Relaxed structures: Zr2TiSnTe8

A uniaxial stress strained Zr2TiSnTe8 along [100]. Positive strain is tensile. Indices refer to the conventional cell of the ordered crystal (P2/m). The atoms and the rest of the lattice relaxed, so that the only stress is the imposed one.

Zr2TiSnTe8 (P2/m), relaxed in PBE+D3(BJ) (GPAW):
{"group": "P2/m", "cell": {"a": 6.398, "b": 7.926, "c": 6.792, "beta": 90.83}, "sites": [["Sn", "1a", 0, 0, 0], ["Te", "2m", 0.2852, 0, 0.6455], ["Te", "2n", 0.2748, 0.5, 0.6805], ["Te", "4o", 0.2711, 0.2715, 0.1672], ["Ti", "1b", 0, 0.5, 0], ["Zr", "2k", 0, 0.2531, 0.5]]}

Zr2TiSnTe8 (P2/m), +1% uniaxial strain along [100], relaxed in PBE+D3(BJ) (GPAW):
{"group": "P2/m", "cell": {"a": 6.462, "b": 7.909, "c": 6.781, "beta": 90.83}, "sites": [["Sn", "1a", 0, 0, 0], ["Te", "2m", 0.2836, 0, 0.6454], ["Te", "2n", 0.2731, 0.5, 0.6804], ["Te", "4o", 0.2698, 0.2716, 0.1673], ["Ti", "1b", 0, 0.5, 0], ["Zr", "2k", 0, 0.2528, 0.5]]}

Zr2TiSnTe8 (P2/m), +2% uniaxial strain along [100], relaxed in PBE+D3(BJ) (GPAW):
{"group": "P2/m", "cell": {"a": 6.526, "b": 7.894, "c": 6.771, "beta": 90.84}, "sites": [["Sn", "1a", 0, 0, 0], ["Te", "2m", 0.282, 0, 0.6453], ["Te", "2n", 0.2714, 0.5, 0.6803], ["Te", "4o", 0.2683, 0.2716, 0.1674], ["Ti", "1b", 0, 0.5, 0], ["Zr", "2k", 0, 0.2527, 0.5]]}

Zr2TiSnTe8 (P2/m), +3% uniaxial strain along [100], relaxed in PBE+D3(BJ) (GPAW):
{"group": "P2/m", "cell": {"a": 6.59, "b": 7.882, "c": 6.762, "beta": 90.88}, "sites": [["Sn", "1a", 0, 0, 0], ["Te", "2m", 0.2801, 0, 0.6451], ["Te", "2n", 0.2695, 0.5, 0.6805], ["Te", "4o", 0.2667, 0.2717, 0.1676], ["Ti", "1b", 0, 0.5, 0], ["Zr", "2k", 0, 0.2526, 0.5]]}

Zr2TiSnTe8 (P2/m), +3% uniaxial strain along [100], other dimensions held, relaxed in PBE+D3(BJ) (GPAW):
{"group": "P2/m", "cell": {"a": 6.59, "b": 7.925, "c": 6.792, "beta": 90.86}, "sites": [["Sn", "1a", 0, 0, 0], ["Te", "2m", 0.2789, 0, 0.6448], ["Te", "2n", 0.2685, 0.5, 0.6803], ["Te", "4o", 0.2656, 0.2719, 0.1675], ["Ti", "1b", 0, 0.5, 0], ["Zr", "2k", 0, 0.2526, 0.5]]}
